Relaxed structures: Se

A uniaxial stress strained pure Se along [11-20]. Positive strain is tensile. The atoms and the rest of the lattice relaxed, so that the only stress is the imposed one.

Se (P3121), -2% uniaxial strain along [11-20], relaxed in PBE+D3(BJ) (VASP):
{"group": "C2", "cell": {"a": 7.066, "b": 3.978, "c": 5.157, "beta": 90.47}, "sites": [["Se", "2a", 0, 0.252, 0], ["Se", "4c", 0.1239, 0.874, 0.6668]]}

Se (P3121), -1% uniaxial strain along [11-20], relaxed in PBE+D3(BJ) (VASP):
{"group": "C2", "cell": {"a": 7.049, "b": 4.019, "c": 5.146, "beta": 90.24}, "sites": [["Se", "2a", 0, 0.2501, 0], ["Se", "4c", 0.124, 0.875, 0.6667]]}

Se (P3121), +1% uniaxial strain along [11-20], relaxed in PBE+D3(BJ) (VASP):
{"group": "C2", "cell": {"a": 7.012, "b": 4.1, "c": 5.126, "beta": 90.24}, "sites": [["Se", "2a", 0, 0.7536, 0], ["Se", "4c", 0.1242, 0.1232, 0.3334]]}

Se (P3121), +2% uniaxial strain along [11-20], relaxed in PBE+D3(BJ) (VASP):
{"group": "C2", "cell": {"a": 6.993, "b": 4.141, "c": 5.115, "beta": 90.51}, "sites": [["Se", "2a", 0, 0.7553, 0], ["Se", "4c", 0.1243, 0.1224, 0.3335]]}

Se (P3121), +2% uniaxial strain along [11-20], other dimensions held, relaxed in PBE+D3(BJ) (VASP):
{"group": "C2", "cell": {"a": 7.031, "b": 4.141, "c": 5.136, "beta": 90.0}, "sites": [["Se", "2a", 0, 0.7572, 0], ["Se", "4c", 0.1237, 0.1214, 0.3328]]}
